Computed properties of Ca4Ga6O12S (I-43m)

This crystal was derived from Sr4Al6O12S (I-43m) by replacing Al by Ga, then replacing Sr by Ca.

r2SCAN: meta-GGA DFT (VASP), gave the structure
HSE06: hybrid DFT (VASP), at the r2SCAN geometry
PBEsol: plane-wave DFT (VASP), relaxed for itself

Computing times, on virtual CPUs of a shared Intel Xeon server
Method | k-points | One run
r2SCAN (VASP) | 3×3×3 | 7.4 min on 2 CPUs
PBEsol (VASP) | 3×3×3 | 5.6 min on 1 CPU
DD-r2SCANH (VASP) | 2×2×2 | 7 min on 16 CPUs
HSE06 (VASP) | 2×2×2 | 5.9 min on 16 CPUs
One run is the wall time to compute the 23-atom cell from scratch, at fixed geometry with those k-points, plus any analysis of its bands, orbitals and charges, which differs between methods. One run of DD-r2SCANH (VASP) leaves out the run for its permittivity.

The formation energy's elemental references include the S8 molecule. Optical values are for the mean permittivity over polarisations, from direct transitions, broadened by 0.1 eV or more, and lack excitons, local fields and phonons. They have a k-mesh of their own (4×4×4), which can leave them a few per cent off. For HSE06 they come from the transitions of r2SCAN, all moved by the difference between the direct gaps, which can jump by a few tenths of an eV where that gap changes its k-point or its bands. The onset of absorption is not the band gap. In tests on known crystals, it was typically 23% too low in PBEsol and 8% too low in r2SCAN, but 9% too high with the hybrid HSE06. In tests on transparent crystals, the index at 589 nm was typically 11% too high in PBEsol and 6% too high in r2SCAN, and 3 or 4% off with the hybrid HSE06.

data_Ca4Ga6O12S
_symmetry_space_group_name_H-M 'I-43m'
_symmetry_Int_Tables_number 217
_cell_length_a 9.258
_cell_length_b 9.258
_cell_length_c 9.258
_cell_angle_alpha 90
_cell_angle_beta 90
_cell_angle_gamma 90
loop_
_atom_site_label
_atom_site_fract_x
_atom_site_fract_y
_atom_site_fract_z
O1 0.0874 0.3556 0.3556
Ga1 0 0.25 0.5
S1 0 0 0
Ca1 0.3279 0.3279 0.3279

At 0 K, the machine-learned potential SevenNet-l3i5+D3(BJ) finds no imaginary vibration at the zone centre.

Band gap (eV): r2SCAN gives 3.37, HSE06 gives 4.21, PBEsol gives 2.85
Formation energy (eV/atom): r2SCAN gives −2.443, PBEsol gives −2.286
Volume per atom (Å³): r2SCAN gives 17.25, PBEsol gives 17.04
Onset of strong absorption (10 per μm), in eV: r2SCAN gives 4.91, HSE06 gives 5.47, PBEsol gives 4.38
Reflectance at 589 nm (%): r2SCAN gives 7.7, HSE06 gives 6.8, PBEsol gives 9.2
Refractive index at 589 nm: r2SCAN gives 1.77, HSE06 gives 1.71, PBEsol gives 1.87

In r2SCAN the gap is nearly direct; the valence edge is mainly S p; the conduction edge is mainly Ga s and O s. The hybrid DD-r2SCANH in the program VASP disagrees on the band gap, giving 5.64 eV.